Computed properties of Cu2Ag2Al (I4/mmm)

Cu2Ag2Al was modelled from Pd2Ag2Al (I4/mmm) by replacing Pd by Cu.

Structure relaxed by r2SCAN in our DFT code. Relaxed separately: the hybrid HSE06 (our DFT code).

Computing times, on virtual CPUs of a shared AMD EPYC server
Method | k-points | One run
r2SCAN (our DFT code) | 14×14×14 | 78 s on 1 CPU
r2SCAN+SOC (our DFT code) | 14×14×14 | 81 s on 2 CPUs
HSE06 (our DFT code) | 11×11×11 | 48 s on 12 CPUs
One run is the wall time to compute the 5-atom cell from scratch, at fixed geometry with those k-points, plus any analysis of its bands, orbitals and charges, which differs between methods.

The plasma energy is the unscreened one, from the bands' slopes on the Fermi surface, which was sampled on a fine grid of its own, and not on the k-mesh. It is not the plasmon's energy, which is shifted by transitions between bands. Among metals that have been measured, Drude fits to optical data mostly come within 10% of such values for simple and noble metals. They are up to about 40% lower for transition metals and their compounds, and lower still for strongly correlated ones. The mean over directions is a root mean square. The product ρλ of resistivity and mean free path follows from the Fermi surface alone, which was sampled on a fine grid of its own, and not on the k-mesh. It assumes one mean free path λ for all electrons, and gives neither ρ nor λ by itself. The smaller it is, the less resistivity a thin film's or wire's surfaces add. As a guide to real films it is rough: among metals that have been measured, fits to resistivity against thickness match it for some, and are larger for most, at times tenfold. The mean over directions is a harmonic one. HSE06 tends to make a metal's bands too wide and its moments too large, so a GGA is often nearer to measurement.

The crystal is tetragonal (I4/mmm). Its primitive cell in POSCAR format:
Cu2Ag2Al
1.0
0 -2.9418 0
-2.9418 0 0
1.4709 -1.4709 -8.2923
Al Cu Ag
1 2 2
Direct
0 0 0
0.4146 0.5854 0.1708
0.5854 0.4146 0.8292
0.1894 0.8106 0.6212
0.8106 0.1894 0.3788

At 0 K, PBEsol in our DFT code finds an imaginary vibration in a supercell of 320 atoms, which may only come from too few k-points, though PBEsol in the program VASP finds no imaginary vibration at the zone centre.

Method | Formation energy (eV/atom) | Volume per atom (Å³) | Drude plasma energy (mean over directions), in eV | Resistivity times mean free path, ρλ (mean over directions), in 10⁻¹⁶ Ω m²
r2SCAN | −0.066 | 14.35 | 7.32 | 10.5
HSE06 | −0.083 | 14.76 | n/a | n/a

It has no band gap in r2SCAN. It has none in HSE06 either.